Relaxed structures: Mn

Films of Mn were cut with (001) or (110) faces. Each has the bulk's composition, and bare surfaces. The in-plane lattice was held at the bulk's, and all atoms relaxed.

The (001) surface of Mn (Pm-3n), 11.5 Å film, spin-polarized, relaxed in PBEsol (doubtful):
21
Lattice="4.3661 0 0 0 4.3661 0 0 0 23.9153" pbc="T T F"
Mn 0 2.183 6.353
Mn 0 0 7.574
Mn 2.183 1.116 7.695
Mn 2.183 3.25 7.695
Mn 0 2.183 8.625
Mn 2.183 2.183 9.738
Mn 1.083 0 9.816
Mn 3.283 0 9.816
Mn 0 2.183 10.85
Mn 0 0 11.958
Mn 2.183 1.11 11.958
Mn 2.183 3.256 11.958
Mn 0 2.183 13.066
Mn 1.083 0 14.1
Mn 3.283 0 14.1
Mn 2.183 2.183 14.178
Mn 0 2.183 15.291
Mn 2.183 1.116 16.22
Mn 2.183 3.25 16.22
Mn 0 0 16.341
Mn 0 2.183 17.562

The (110) surface of Mn (Pm-3n), 8.5 Å film, spin-polarized, relaxed in PBEsol (doubtful):
22
Lattice="4.3661 0 0 0 6.1746 0 0 0 20.7183" pbc="T T F"
Mn 2.183 3.966 6.433
Mn 0 5.296 6.433
Mn 2.183 0.077 7.231
Mn 0 3.01 7.231
Mn 0 0.732 8.092
Mn 2.183 2.355 8.092
Mn 1.092 4.631 8.772
Mn 3.275 4.631 8.772
Mn 2.183 0.795 9.596
Mn 0 2.292 9.596
Mn 0 0 10.359
Mn 2.183 3.087 10.359
Mn 0 3.883 11.122
Mn 2.183 5.379 11.122
Mn 1.092 1.544 11.946
Mn 3.275 1.544 11.946
Mn 2.183 3.819 12.626
Mn 0 5.443 12.626
Mn 0 3.164 13.488
Mn 2.183 6.098 13.488
Mn 0 0.879 14.285
Mn 2.183 2.209 14.285
